GaAlBi2 (I-42d)

This crystal was modelled from GaAlP2 (I-42d) by replacing P by Bi.

Method
Structure relaxed by r2SCAN in our DFT code. Relaxed separately: PBEsol (our DFT code).

Computing times, on virtual CPUs of a shared Intel Xeon server
Method | k-points | One run
r2SCAN (our DFT code) | 7×7×7 | 3 min on 2 CPUs
PBEsol (our DFT code) | 7×7×7 | 4.2 min on 1 CPU
r2SCAN+D4 (our DFT code) | 7×7×7 | 2.3 min on 1 CPU
HSE06 (our DFT code) | 4×4×4 | 3 min on 2 CPUs
HSEsol (VASP) | 4×4×4 | not given
One run is the wall time to compute the 8-atom cell from scratch, at fixed geometry with those k-points, plus any analysis of its bands, orbitals and charges, which differs between methods.

For the thermal conductivity, force constants were fitted to randomly displaced supercells, with k-meshes of their own, for the phonons' Boltzmann equation with three-phonon, four-phonon and isotope scattering. The crystal is perfect, ordered and at its 0 K volume, and conduction and scattering by electrons are left out. With r2SCAN or PBEsol, half of about 90 measured crystals came within a fifth and nine in ten within a factor of 2, not counting the softest and most anharmonic, for which no value is given. Where a gap was too narrow for Born charges, long-range dipole forces are left out, which in tests changed a value by up to about 10%. A random alloy can conduct several times less than an ordered one, and tens of times less if its masses differ widely. A learned potential lacks long-range dipole forces, and is typically 10 to 25% from DFT.

Structure
The crystal is tetragonal (I-42d). Its primitive cell in POSCAR format:
GaAlBi2
1.0
-3.1809 3.1809 6.3634
3.1809 -3.1809 6.3634
3.1809 3.1809 -6.3634
Al Bi Ga
2 4 2
Direct
0.25 0.75 0.5
0.5 0.5 0
0.6264 0.625 0.5014
0.375 0.8764 0.0014
0.1236 0.125 0.4986
0.875 0.3736 0.9986
0.75 0.25 0.5
0 0 0

Stability
At 0 K, r2SCAN finds no imaginary vibration at the zone centre, though local-orbital optB88-vdW in the program CP2K finds it unstable against strain.

Properties
Method | Formation energy (eV/atom) | Volume per atom (Å³) | Mean lattice thermal conductivity at 300 K (W/(m K)) | Bulk modulus (GPa)
r2SCAN | −0.010 | 32.19 | 19.8 | n/a
PBEsol | 0.083 | 31.89 | 13.7 | 42

It has no band gap in r2SCAN.